Computed properties of Cu5Pt5InPb (Pmmm)

This crystal was derived from Pt5Sn (Cmmm) by making a 1 + 1 superlattice of Sn and Pb (010) planes, then replacing Sn by In, then making a 1 + 1 superlattice of Pt and Cu (010) planes (on the ordered crystal's own axes).

How was it computed?
The geometry is from r2SCAN (our DFT code, 500 eV cutoff) under symmetry constraints. Single-point runs followed with the hybrid HSE06 (our DFT code). Values from PBEsol (our DFT code) and the machine-learned potential MACE-MPA-0 follow a separate relaxation.

Computing times, on virtual CPUs of a shared Intel Xeon server
Method | k-points | One run
r2SCAN (our DFT code) | 8×8×3 | 2.2 min on 2 CPUs
r2SCAN (VASP) | 8×8×3 | not given
PBEsol (our DFT code) | 8×8×3 | 2.7 min on 1 CPU
HSE06 (our DFT code) | 8×8×3 | 2.7 min on 8 CPUs
MACE-MPA-0 | n/a | under 1 s on 1 CPU
One run is the wall time to compute the 12-atom cell from scratch, at fixed geometry with those k-points, plus any analysis of its bands, orbitals and charges, which differs between methods.

HSE06 tends to make a metal's bands too wide and its moments too large, so a GGA is often nearer to measurement. The density of states is a broadened average over interpolated bands, and can be 20% or more from the value at the Fermi level itself.

Where are the atoms?
data_Cu5Pt5InPb
_symmetry_space_group_name_H-M 'Pmmm'
_symmetry_Int_Tables_number 47
_cell_length_a 3.781
_cell_length_b 4.002
_cell_length_c 11.764
_cell_angle_alpha 90
_cell_angle_beta 90
_cell_angle_gamma 90
loop_
_atom_site_label
_atom_site_fract_x
_atom_site_fract_y
_atom_site_fract_z
Pb1 0.5 0.5 0
In1 0 0.5 0.5
Cu1 0 0 0
Pt1 0.5 0 0.5
Cu2 0 0 0.3256
Pt2 0.5 0 0.1669
Cu3 0 0.5 0.1779
Pt3 0.5 0.5 0.3292

What does the calculation predict?
Method | Formation energy (eV/atom) | Volume per atom (Å³) | Density of states within 0.4 eV of E_F (states/eV per atom)
r2SCAN | −0.195 | 14.83 | 0.31
HSE06 | n/a | n/a | 0.23
PBEsol | −0.152 | 14.59 | 0.34
MACE-MPA-0 | −0.150 | 15.29 | n/a

It has no band gap in r2SCAN. It has none in HSE06 either.